Crystal record: ScAl3BN5 (Cm)

This crystal was built from GaAl3BN5 (Cm; itself made from AlN by substitution) by replacing Ga by Sc.

Structure relaxed by HSE06 in the program VASP. Also run on that structure: RPA@r2SCAN (VASP). Relaxed separately: r2SCAN (VASP).

Computing times, on virtual CPUs of a shared Intel Xeon server
Method | k-points | One run
HSE06 (VASP) | 5×5×5 | 25 min on 16 CPUs
r2SCAN (VASP) | 8×8×8 | 4.3 min on 2 CPUs
SCAN (VASP) | 8×8×8 | 9.3 min on 1 CPU
v2-sregTM (VASP) | 8×8×8 | 5.7 min on 1 CPU
RPA@r2SCAN (VASP) | n/a | 49 min on 16 CPUs
One run is the wall time to compute the 10-atom cell from scratch, at fixed geometry with those k-points, plus any analysis of its bands, orbitals and charges, which differs between methods. Semilocal runs correct the energies, forces and stresses of HSE06 (VASP) for a coarse k-mesh, and a single run's time leaves them out. The RPA's time for a cell covers about twenty starts of its program, on the primitive cell and several k-meshes, which count as one run.

A machine-learned potential finds that this structure, once disturbed, distorts and gains at least 48 meV per atom. The RPA's numerical error is about 5 meV per atom in a crystal with a clear gap and 15 in one without, or at times three times that, so it doesn't resolve smaller differences. The HSE06 k-mesh is coarse, which can put its gap about 0.05 eV off.

data_ScAl3BN5
_symmetry_space_group_name_H-M 'Cm'
_symmetry_Int_Tables_number 8
_cell_length_a 10.01
_cell_length_b 3.041
_cell_length_c 7.524
_cell_angle_alpha 90
_cell_angle_beta 118.29
_cell_angle_gamma 90
loop_
_atom_site_label
_atom_site_fract_x
_atom_site_fract_y
_atom_site_fract_z
B1 0.2009 0 0.8
N1 0.5848 0 0.1282
N2 0.2255 0 0.61
N3 0.7844 0 0.9279
N4 0.3793 0 0.3439
N5 0.0282 0 0.7514
Al1 0.9891 0 0.9801
Al2 0.7859 0 0.1798
Al3 0.4152 0 0.6138
Sc1 0.6067 0 0.4149

At 0 K, the machine-learned potential PET-OMat-S finds it unstable, with imaginary vibration at the zone centre (down to 250i cm⁻¹).

Band gap (eV): HSE06 gives 3.51, r2SCAN gives 2.76
Formation energy (eV/atom): HSE06 gives −1.292, r2SCAN gives −1.400, RPA@r2SCAN gives −1.294
Volume per atom (Å³): HSE06 gives 10.08, r2SCAN gives 10.14
Harmonic-mean electron mass (m_e): r2SCAN gives 0.610
Harmonic-mean hole mass (m_e): r2SCAN gives 1.60

In HSE06 the gap is indirect.